Crystal record: Zn3SnCd6S2Te8 (P1)

This crystal was derived from Mg2Cd3STe4 (Imm2; itself made from CdTe by substitution) by replacing 75% of the Mg by Zn in an ordered pattern, then replacing Mg by Sn.

We optimised the atoms and lattice with plane-wave HSE06 in VASP. For comparison we relaxed it with r2SCAN (VASP).

Computing times, on virtual CPUs of a shared Intel Xeon server
Method | k-points | One run
HSE06 (VASP) | 2×2×1 | 5.8 min on 12 CPUs
r2SCAN (VASP) | 3×3×2 | 8.1 min on 8 CPUs
One run is the wall time to compute the 20-atom cell from scratch, at fixed geometry with those k-points, plus any analysis of its bands, orbitals and charges, which differs between methods. Semilocal runs correct the energies, forces and stresses of HSE06 (VASP) for a coarse k-mesh, and a single run's time leaves them out.

Spin-orbit coupling is left out of the properties listed below, though the crystal holds Te. The formation energy's elemental references include the S8 molecule. The HSE06 k-mesh is coarse, which can put its gap about 0.1 eV off.

Triclinic, P1 (No. 1), with a = 7.670 Å, b = 7.724 Å, c = 11.974 Å, α = 85.0°, β = 72.2°, γ = 70.4°
Zn (0.391, 0.482, 0.1940), (0.915, 0.993, 0.1699), (0.084, 0.999, 0.8261)
Sn (0.559, 0.496, 0.8303)
S (0.892, 0.884, 0.9959), (0.340, 0.356, 0.0443)
Cd (0.198, 0.498, 0.6006), (0.705, 0.004, 0.5865), (0.294, 0.988, 0.4008), (0.807, 0.500, 0.3773), (0.516, 0.008, 0.0118), (0.010, 0.520, 0.0079)
Te (0.983, 0.368, 0.8072), (0.466, 0.907, 0.8015), (0.076, 0.884, 0.6197), (0.592, 0.390, 0.5886), (0.697, 0.885, 0.3712), (0.186, 0.375, 0.3917), (0.273, 0.852, 0.1927), (0.766, 0.361, 0.1821)

Band gap (eV): HSE06 gives 1.18, r2SCAN gives 0.86
Formation energy (eV/atom): HSE06 gives −0.538, r2SCAN gives −0.525
Volume per atom (Å³): HSE06 gives 31.81, r2SCAN gives 31.55
Harmonic-mean electron mass (m_e): r2SCAN gives 0.175

In HSE06 the gap is indirect. PBEsol in the program VASP disagrees on the formation energy, giving −0.365 eV/atom.